Relaxed structures: TiSi2

The amount of Sb in TiSi2 was varied, by putting it in place of one Si atom (12-fold site) in cells of 30, 12 and 6 atoms. In each cell the atoms and the lattice relaxed.

Sb substituting for Si (12-fold site) in TiSi2 (Cmcm), 5% Sb, relaxed in r2SCAN (VASP):
30
Lattice="1.7768 6.8641 3.5906 -1.7768 6.8641 -3.5906 -7.1027 0 3.5883" pbc="T T T"
Si -1.8 3.405 -0.902
Si -3.543 6.061 -0.917
Ti -1.793 8.301 -0.903
Ti -5.268 5.389 0.844
Si -7.093 7.884 0.835
Ti -0.053 12.256 0.829
Si -1.777 0.769 0.893
Si -3.552 3.394 0.897
Si -0.01 3.409 0.915
Ti -1.836 5.389 0.949
Si -3.552 7.615 0.897
Si -5.31 10.287 0.91
Si -1.794 10.287 0.884
Ti -3.552 12.296 0.897
Si -0.01 7.884 0.958
Si -0.02 6.12 2.65
Ti -7.103 1.433 2.691
Ti -3.529 1.411 2.684
Si -5.303 3.405 2.695
Si -1.785 3.417 2.698
Sb -7.103 6.025 2.691
Si -3.56 6.061 2.711
Ti -5.31 8.301 2.696
Ti -1.797 8.275 2.7
Si -7.103 10.286 2.691
Si -3.541 10.281 2.686
Si -5.306 12.984 2.734
Si -3.549 7.633 4.491
Si -5.316 10.273 4.469
Ti -5.273 5.392 4.555

Sb substituting for Si (12-fold site) in TiSi2 (Cmcm), 5% Sb, relaxed in PBEsol (VASP):
30
Lattice="1.7699 6.7565 3.5844 -1.7699 6.7565 -3.5844 -7.0751 0 3.5822" pbc="T T T"
Si -1.795 3.355 -0.9
Si -3.528 5.939 -0.917
Ti -1.784 8.155 -0.902
Ti -5.247 5.321 0.845
Si -7.065 7.775 0.835
Ti -0.052 12.08 0.828
Si -1.771 0.785 0.89
Si -3.538 3.341 0.895
Si -0.011 3.355 0.914
Ti -1.829 5.321 0.945
Si -3.538 7.523 0.895
Si -5.289 10.126 0.909
Si -1.787 10.126 0.882
Ti -3.538 12.116 0.895
Si -0.01 7.775 0.955
Si -0.022 5.994 2.648
Ti -7.075 1.399 2.686
Ti -3.516 1.377 2.679
Si -5.281 3.355 2.69
Si -1.779 3.365 2.693
Sb -7.075 5.909 2.686
Si -3.548 5.939 2.707
Ti -1.789 8.133 2.695
Ti -5.291 8.155 2.692
Si -7.075 10.127 2.686
Si -3.527 10.121 2.682
Si -5.284 12.75 2.727
Ti -5.254 5.324 4.547
Si -3.535 7.541 4.484
Si -5.294 10.112 4.46

Sb substituting for Si (12-fold site) in TiSi2 (Cmcm), 12.5% Sb, relaxed in r2SCAN (VASP):
12
Lattice="-3.5876 0.0008 3.6246 3.5876 -0.0008 3.6246 1.7924 7.0344 0" pbc="T T T"
Si -0.001 3.467 0.914
Ti 1.795 5.434 0.905
Ti 0.02 1.483 2.718
Si -1.782 3.466 2.718
Si 1.781 3.472 2.718
Sb 3.588 6.204 2.718
Si -0.001 6.292 2.718
Si -1.796 0.998 4.448
Si -0.001 3.467 4.523
Ti 1.795 5.434 4.532
Si 1.792 0.997 4.613
Ti -0.024 1.493 6.343

Sb substituting for Si (12-fold site) in TiSi2 (Cmcm), 12.5% Sb, relaxed in PBEsol (VASP):
12
Lattice="-3.573 0.0009 3.6227 3.573 -0.0009 3.6227 1.7849 6.8984 0" pbc="T T T"
Si -0.001 3.401 0.914
Ti 1.787 5.357 0.904
Ti 0.021 1.433 2.717
Si -1.773 3.406 2.717
Si 1.772 3.409 2.717
Si -0.001 6.132 2.717
Sb 3.573 6.058 2.717
Si -1.788 0.997 4.449
Si -0.001 3.401 4.52
Ti 1.787 5.357 4.53
Si 1.785 0.996 4.608
Ti -0.023 1.443 6.34

Sb substituting for Si (12-fold site) in TiSi2 (Cmcm), 25% Sb, relaxed in r2SCAN (VASP):
6
Lattice="3.6255 0 0 0 0 3.6069 1.8128 -7.5258 0" pbc="T T T"
Si 3.626 -6.169 0.902
Si 1.813 -3.883 0.902
Ti 3.626 -1.944 0.902
Ti 1.813 -5.887 2.705
Si 3.626 -3.883 2.705
Sb 1.813 -0.811 2.705

Sb substituting for Si (12-fold site) in TiSi2 (Cmcm), 25% Sb, relaxed in PBEsol (VASP):
6
Lattice="3.6121 0 0 0 0 3.6021 1.806 -7.3665 0" pbc="T T T"
Si 3.612 -6.029 0.901
Si 1.806 -3.797 0.901
Ti 3.612 -1.87 0.901
Ti 1.806 -5.793 2.702
Si 3.612 -3.795 2.702
Sb 1.806 -0.815 2.702

Sb substituting for Si (12-fold site) in TiSi2 (Cmcm), 25% Sb, relaxed in LDA (CP2K):
6
Lattice="3.5722 0 0 0 0 3.5758 1.7861 -7.3589 0" pbc="T T T"
Si 3.572 -6.047 0.894
Si 1.786 -3.788 0.894
Ti 3.572 -1.872 0.894
Ti 1.786 -5.777 2.682
Si 3.572 -3.783 2.682
Sb 1.786 -0.809 2.682
